Trigonal LiErV3O8 from first principles

The starting structure is that of LiYMo3O8 (P3m1), with Y replaced by Er, and Mo replaced by V.

VASP relaxed the atoms and the lattice in PBE+U, with PBE PAW potentials (Li_sv, O, V_pv, Er_3), a 520 eV cutoff, Gaussian smearing of 0.05 eV, U = 3.25 eV on V d and 5×5×5 k-points along the computed cell's own vectors. r2SCAN was run once at that geometry, with no U, from the same starting spins. The spins are collinear and spin–orbit coupling is left out, so no moment has an orbital part. An atom's moment is the part within a sphere round it, so the atoms' moments needn't add up to the cell's. In a test, such moments on V to Ni lay typically 0.2 to 0.4 μB from measured ordered moments. In a test, a search of spin orders like the one below ended with antiparallel spins for three in four known antiferromagnets, and with parallel ones for seven in eight ferromagnets.

Computing times, on virtual CPUs of a shared Intel Xeon server
Method | k-points | Work | Runs | Total CPU time
PBE+U (VASP) | 5×5×5 | 1 cell of 13 atoms, relaxed | 6 | 2.9 h
r2SCAN (VASP) | 5×5×5 | 1 cell of 13 atoms, fixed geometry | 1 | 25 min
A total includes any relaxation, mostly from another method's geometry, and further runs for band edges, spin states, other properties or references, whose cells and meshes can differ.

A machine-learned potential finds that the relaxed structure, once disturbed, distorts and gains about 13 meV per atom or more. The 4f electrons of Er are frozen in the core, as in Er³⁺, so no computed moment includes theirs. By Hund's rules the free ion has 9 μB, from spin and orbit together, and a crystal's field can lower that. The PBE+U formation energy is against the pure elements, each relaxed by the same method but with no U on V. It includes the fitted corrections of Wang et al. (2021) that the Materials Project uses: −0.687 eV for each O and −1.700 eV for each V. In a test on known compounds, such values lay typically 0.05 eV per atom from measured enthalpies, and over 0.18 in one case of ten. It doesn't show whether the crystal is stable against other compounds.

The crystal is trigonal (P3m1). Its 13-atom cell in fractional coordinates:
a, b, c = 5.882, 5.882, 4.942 Å; α, β, γ = 90°, 90°, 120°
Li 0 0 0.6829
O 0 0 0.0464
O 0.0117 0.5058 0.0479
O 0.4942 0.9883 0.0479
O 0.4942 0.5058 0.0479
O 0.3333 0.6667 0.4634
O 0.3116 0.1558 0.4734
O 0.8442 0.6884 0.4734
O 0.8442 0.1558 0.4734
V 0.1703 0.3407 0.2496
V 0.6593 0.8297 0.2496
V 0.1703 0.8297 0.2496
Er 0.6667 0.3333 0.7464

Spin moments in μB, without the 4f electrons of Er, in the same order of atoms:
PBE+U: 0.00 0.00 −0.04 −0.04 −0.04 0.00 −0.02 −0.02 −0.02 1.03 1.03 1.03 0.02
r2SCAN: 0.00 0.00 −0.05 −0.05 −0.05 −0.01 −0.02 −0.02 −0.02 1.01 1.01 1.01 0.03

Property | Method and value
Net spin moment of the 13-atom cell, without the 4f electrons of Er | PBE+U gives 3.00 μB, r2SCAN gives 3.00 μB
Formation energy | PBE+U gives −2.770 eV/atom
Volume | PBE+U gives 11.39 Å³ per atom

In PBE+U the state given has parallel spins, and a gap at the computed k-points. Its spins started with sizes of 3 μB on V. The crystal was first relaxed from a start with parallel spins, and two other patterns of signs were then tried at that geometry. The first state is the one given. The nearest other had antiparallel spins that cancel, and lay within 1 meV per atom of V of it, above or below. So small a difference leaves the true order open. The relaxation kept the symmetry of the atoms and their starting spins. Any distortions of under 0.02 Å were then averaged out.